Relaxed structures: AlNbO4

In AlNbO4, one Al atom in 6 was replaced by Ge, Cd or Hg. All runs used one cell of 36 atoms, in which the atoms and the lattice relaxed.

AlNbO4 (I41md), relaxed in r2SCAN0:
{"group": "I4_1md", "cell": {"a": 6.424, "c": 5.88}, "sites": [["Al", "4a", 0, 0, 0.9987], ["Nb", "4a", 0, 0, 0.5097], ["O", "8b", 0, 0.3011, 0.9989], ["O", "8b", 0, 0.3054, 0.4843]]}

Ge substituting for Al in AlNbO4 (I41md), 1 in 6, spin-polarized, relaxed in r2SCAN:
36
Lattice="0 6.4453 0 6.4624 0 0 -3.2312 -3.2226 -8.9523" pbc="T T T"
Al 3.231 0 -8.936
O 0 -1.27 -8.784
O 0 1.27 -8.784
Nb 3.231 3.223 -7.564
O -1.952 0 -7.448
Al 0 0 -7.427
O 1.952 0 -7.448
O -1.272 3.223 -7.364
O 1.272 3.223 -7.364
O 0 -1.287 -5.958
Nb 3.231 0 -6.023
O 0 1.287 -5.958
Al 0 3.223 -5.98
O 3.231 -1.98 -5.863
O 3.231 1.98 -5.863
Nb 0 0 -4.541
O -1.276 3.223 -4.486
O 1.276 3.223 -4.486
O 1.973 0 -4.391
O 4.49 0 -4.391
Ge 3.231 3.223 -4.44
Al 3.231 0 -2.997
O 3.231 1.95 -3.029
Nb 0 3.223 -3.001
O 3.231 4.495 -3.029
O 0 1.254 -2.893
O 0 5.191 -2.893
Al 0 0 -1.506
O 1.943 0 -1.509
O 4.52 0 -1.509
Nb 3.231 3.223 -1.477
O 1.253 3.223 -1.386
O 5.209 3.223 -1.386
Nb 3.231 0 -0.085
O 0 1.289 -0.02
O 0 5.157 -0.02

Ge substituting for Al in AlNbO4 (I41md), 1 in 6, spin-polarized, relaxed in PBEsol (doubtful):
36
Lattice="0 6.4598 0 6.4545 0 0 -3.2272 -3.2299 -8.9318" pbc="T T T"
Al 3.227 0 -8.909
O 0 -1.262 -8.808
O 0 1.262 -8.808
Nb 3.227 3.23 -7.546
O -1.94 0 -7.432
Al 0 0 -7.411
O 1.94 0 -7.432
O -1.262 3.23 -7.36
O 1.262 3.23 -7.36
Nb 3.227 0 -6.008
Al 0 3.23 -5.959
O 3.227 -1.979 -5.869
O 0 -1.291 -5.945
O 0 1.291 -5.945
O 3.227 1.979 -5.869
Nb 0 0 -4.526
O -1.279 3.23 -4.476
O 1.279 3.23 -4.476
O 1.974 0 -4.376
O 4.48 0 -4.376
Ge 3.227 3.23 -4.442
Al 3.227 0 -2.974
O 3.227 1.951 -2.977
Nb 0 3.23 -2.987
O 3.227 4.509 -2.977
O 0 1.259 -2.892
O 0 5.2 -2.892
Al 0 0 -1.499
O 1.941 0 -1.496
O 4.514 0 -1.496
Nb 3.227 3.23 -1.479
O 1.258 3.23 -1.38
O 5.196 3.23 -1.38
Nb 3.227 0 -0.068
O 0 1.294 -0.021
O 0 5.166 -0.021

Ge substituting for Al in AlNbO4 (I41md), 1 in 6, spin-polarized, relaxed in r2SCAN0:
36
Lattice="0 6.3917 0 6.4244 0 0 -3.2122 -3.1959 -8.903" pbc="T T T"
Al 3.212 0 -8.89
O 0 -1.271 -8.709
O 0 1.271 -8.709
Nb 3.212 3.196 -7.523
O -1.949 0 -7.401
Al 0 0 -7.384
O 1.949 0 -7.401
O -1.272 3.196 -7.32
O 1.272 3.196 -7.32
Nb 3.212 0 -5.988
O 0 -1.277 -5.916
O 0 1.277 -5.916
Al 0 3.196 -5.948
O 3.212 -1.968 -5.826
O 3.212 1.968 -5.826
Nb 0 0 -4.517
O -1.268 3.196 -4.452
O 1.268 3.196 -4.452
O 1.958 0 -4.381
O 4.467 0 -4.381
Ge 3.212 3.196 -4.406
Al 3.212 0 -2.988
O 3.212 1.932 -3.047
Nb 0 3.196 -2.986
O 3.212 4.46 -3.047
O 0 1.242 -2.883
O 0 5.149 -2.883
Al 0 0 -1.5
O 1.934 0 -1.499
O 4.491 0 -1.499
Nb 3.212 3.196 -1.462
O 1.236 3.196 -1.393
O 5.188 3.196 -1.393
Nb 3.212 0 -0.088
O 0 1.276 -0.011
O 0 5.116 -0.011

Ge substituting for Al in AlNbO4 (I41md), 1 in 6, spin-polarized, relaxed in HSE06:
36
Lattice="0 6.4267 0 6.4578 0 0 -3.2289 -3.2133 -8.9232" pbc="T T T"
Al 3.229 0 -8.911
O 0 -1.276 -8.737
O 0 1.276 -8.737
Nb 3.229 3.213 -7.542
O -1.959 0 -7.413
Al 0 0 -7.403
O 1.959 0 -7.413
O -1.278 3.213 -7.342
O 1.278 3.213 -7.342
Nb 3.229 0 -6.002
Al 0 3.213 -5.965
O 0 -1.282 -5.926
O 0 1.282 -5.926
O 3.229 -1.978 -5.847
O 3.229 1.978 -5.847
Nb 0 0 -4.528
O -1.27 3.213 -4.459
O 1.27 3.213 -4.459
O 1.969 0 -4.393
O 4.489 0 -4.393
Ge 3.229 3.213 -4.418
Al 3.229 0 -2.995
O 3.229 1.945 -3.039
Nb 0 3.213 -2.993
O 3.229 4.481 -3.039
O 0 1.249 -2.892
O 0 5.177 -2.892
Al 0 0 -1.506
O 1.944 0 -1.497
O 4.514 0 -1.497
Nb 3.229 3.213 -1.466
O 1.245 3.213 -1.398
O 5.213 3.213 -1.398
Nb 3.229 0 -0.09
O 0 1.282 -0.007
O 0 5.144 -0.007

Cd substituting for Al in AlNbO4 (I41md), 1 in 6, spin-polarized, relaxed in r2SCAN:
36
Lattice="0.005 6.5191 0.0022 6.5854 0.005 0.0091 -3.3077 -3.265 -9.0232" pbc="T T T"
O -0.055 1.267 -8.853
O -0.054 -1.246 -8.846
O 1.931 0.018 -7.608
Nb 3.335 3.271 -7.635
O -2.037 0.009 -7.539
Al -0.016 0.023 -7.481
O 1.307 3.249 -7.41
O -1.262 3.253 -7.407
O 3.364 -1.828 -6.228
O 3.379 1.853 -6.21
O 0.006 -1.268 -6.026
Nb 2.927 0.017 -6.008
O 0 1.248 -5.974
Al 0.019 3.201 -6.01
Nb -0.241 -0.103 -4.534
O -1.139 3.301 -4.519
O 1.234 3.257 -4.544
Cd 3.352 3.282 -4.476
O 1.979 -0.003 -4.367
O 4.468 -0.009 -4.372
Nb 0.085 3.2 -3.05
Al 3.216 0.012 -2.889
O -0.011 1.248 -2.935
O 0.006 5.286 -2.925
O 3.268 1.841 -2.703
O 3.267 4.704 -2.694
Al 0.026 0.004 -1.499
Nb 3.317 3.273 -1.481
O 1.965 0.018 -1.39
O 4.642 0.014 -1.374
O 1.255 3.272 -1.416
O 5.298 3.275 -1.429
Nb 3.322 0.02 -0.018
O 0.016 1.316 -0.04
Al 6.547 3.282 -0.044
O 0.022 5.226 -0.041

Cd substituting for Al in AlNbO4 (I41md), 1 in 6, spin-polarized, relaxed in PBEsol:
36
Lattice="0.0028 6.5347 0.0039 6.5585 0.0028 0.0104 -3.2949 -3.2741 -8.998" pbc="T T T"
Al -3.278 0.012 -8.994
O -0.055 -1.257 -8.839
O -0.054 1.273 -8.844
O 1.891 0.013 -7.581
Nb 3.333 3.276 -7.602
O -2.055 0.009 -7.492
Al -0.143 0.021 -7.455
O -1.27 3.255 -7.393
O 1.272 3.255 -7.41
O 3.291 -1.884 -6.181
O 3.298 1.903 -6.161
Nb 2.978 0.014 -6.06
O -0.02 -1.29 -6.008
Al 0.005 3.208 -5.994
O -0.022 1.26 -5.945
Nb -0.192 -0.106 -4.531
O -1.149 3.301 -4.485
O 1.213 3.275 -4.526
O 1.993 -0.006 -4.393
O 4.483 -0.01 -4.362
Cd 3.321 3.286 -4.44
Nb 0.082 3.207 -3.006
Al 3.207 0.011 -2.924
O 0.014 1.26 -2.922
O 0.024 5.291 -2.913
O 3.261 1.843 -2.693
O 3.263 4.716 -2.684
Al 0.041 0.002 -1.494
Nb 3.326 3.28 -1.469
O 1.963 0.015 -1.393
O 4.639 0.014 -1.391
O 1.274 3.281 -1.402
O 5.296 3.282 -1.409
Nb 3.342 0.02 -0.029
O 0.011 1.316 -0.041
O 0.013 5.24 -0.041

Cd substituting for Al in AlNbO4 (I41md), 1 in 6, spin-polarized, relaxed in HSE06:
36
Lattice="0.0045 6.5038 0.0014 6.5912 0.0045 0.0101 -3.3117 -3.2559 -8.991" pbc="T T T"
O -0.046 -1.242 -8.818
O -0.047 1.263 -8.825
O 1.949 0.015 -7.568
Nb 3.321 3.263 -7.607
O -2.029 0.008 -7.515
Al 0.03 0.023 -7.455
O -1.268 3.248 -7.389
O 1.307 3.245 -7.385
O 3.366 -1.818 -6.216
O 3.378 1.839 -6.203
O 0.008 -1.256 -5.989
Nb 2.938 0.014 -5.968
O 0.004 1.243 -5.951
Al 0.014 3.2 -5.989
Nb -0.246 -0.083 -4.517
O 1.233 3.249 -4.519
O -1.136 3.285 -4.498
Cd 3.361 3.27 -4.463
O 1.983 -0.001 -4.355
O 4.473 -0.007 -4.365
Nb 0.092 3.2 -3.046
Al 3.223 0.011 -2.864
O -0.014 1.244 -2.932
O 0.001 5.275 -2.927
O 3.263 1.842 -2.682
O 3.262 4.686 -2.677
Al 0.017 0.004 -1.494
Nb 3.319 3.266 -1.473
O 1.967 0.015 -1.372
O 4.628 0.012 -1.362
O 1.246 3.263 -1.419
O 5.293 3.266 -1.438
Al 6.532 3.273 -0.061
Nb 3.312 0.02 -0.015
O 0.011 1.306 -0.035
O 0.016 5.217 -0.036

Hg substituting for Al in AlNbO4 (I41md), 1 in 6, relaxed in r2SCAN (doubtful: a missing or small moment may come from starting with too little spin, or none):
36
Lattice="0 6.5462 0 6.5449 0 -0.0127 -3.255 -3.2731 -9.0341" pbc="T T T"
Al 3.247 0 -9.03
O 0.041 -1.26 -8.903
O 0.041 1.26 -8.903
Nb 3.207 3.273 -7.707
O -1.907 0 -7.627
Al 0.142 0 -7.506
O 2.038 0 -7.543
O -1.265 3.273 -7.475
O 1.263 3.273 -7.448
O 3.276 -1.909 -6.229
O 3.276 1.909 -6.229
Nb 3.526 0 -6.137
Al -0.014 3.273 -6.066
O 0.009 -1.277 -6.019
O 0.009 1.277 -6.019
Nb 0.155 0 -4.581
O -1.197 3.273 -4.56
O 1.129 3.273 -4.535
Hg 3.228 3.273 -4.48
O 2.042 0 -4.394
O 4.526 0 -4.444
Al 3.332 0 -2.973
Nb -0.083 3.273 -2.978
O -0.031 1.264 -2.943
O -0.031 5.282 -2.943
O 3.272 1.825 -2.699
O 3.272 4.721 -2.699
Al -0.059 0 -1.531
Nb 3.21 3.273 -1.464
O 1.901 0 -1.425
O 4.569 0 -1.436
O 1.235 3.273 -1.43
O 5.263 3.273 -1.429
Nb 3.189 0 -0.063
O 6.518 1.309 -0.073
O 6.518 5.237 -0.073

Hg substituting for Al in AlNbO4 (I41md), 1 in 6, relaxed in PBEsol:
36
Lattice="0 6.5501 0 6.5392 0 -0.0133 -3.2512 -3.275 -9.0094" pbc="T T T"
Al 3.249 0 -9.007
O 0.042 -1.263 -8.883
O 0.042 1.263 -8.883
Nb 3.212 3.275 -7.684
O -1.9 0 -7.603
Al 0.13 0 -7.484
O 2.034 0 -7.51
O -1.269 3.275 -7.46
O 1.261 3.275 -7.437
O 3.27 -1.911 -6.213
O 3.27 1.911 -6.213
Nb 3.519 0 -6.115
O 0.005 -1.283 -5.997
O 0.005 1.283 -5.997
Al -0.014 3.275 -6.048
Nb 0.149 0 -4.566
O -1.196 3.275 -4.544
O 1.136 3.275 -4.518
Hg 3.231 3.275 -4.463
O 2.041 0 -4.396
O 4.522 0 -4.433
Al 3.318 0 -2.966
Nb -0.073 3.275 -2.974
O -0.032 1.264 -2.943
O -0.032 5.286 -2.943
O 3.269 1.822 -2.689
O 3.269 4.728 -2.689
Al -0.053 0 -1.529
Nb 3.216 3.275 -1.463
O 1.898 0 -1.423
O 4.569 0 -1.427
O 1.239 3.275 -1.432
O 5.257 3.275 -1.43
Nb 3.194 0 -0.061
O 6.513 1.314 -0.07
O 6.513 5.236 -0.07

Hg substituting for Al in AlNbO4 (I41md), 1 in 6, relaxed in HSE06 (doubtful: a missing or small moment may come from starting with too little spin, or none):
36
Lattice="0 6.5319 0 6.5334 0 -0.0141 -3.2472 -3.266 -8.9998" pbc="T T T"
Al 3.236 0 -8.992
O 0.04 -1.257 -8.879
O 0.04 1.257 -8.879
Nb 3.204 3.266 -7.677
O -1.912 0 -7.585
Al 0.144 0 -7.478
O 2.035 0 -7.511
O -1.254 3.266 -7.457
O 1.27 3.266 -7.426
O 3.288 -1.91 -6.201
O 3.288 1.91 -6.201
Nb 3.501 0 -6.121
O 0.013 -1.271 -5.99
O 0.013 1.271 -5.99
Al -0.01 3.266 -6.049
Nb 0.151 0 -4.566
O -1.183 3.266 -4.533
O 1.131 3.266 -4.514
Hg 3.231 3.266 -4.465
O 2.032 0 -4.387
O 4.516 0 -4.441
Al 3.329 0 -2.968
Nb -0.07 3.266 -2.956
O -0.03 1.264 -2.937
O -0.03 5.268 -2.937
O 3.257 1.83 -2.692
O 3.257 4.702 -2.692
Al -0.063 0 -1.525
Nb 3.204 3.266 -1.458
O 1.9 0 -1.408
O 4.555 0 -1.431
O 1.232 3.266 -1.426
O 5.252 3.266 -1.437
Nb 3.184 0 -0.068
O 6.505 1.302 -0.066
O 6.505 5.23 -0.066
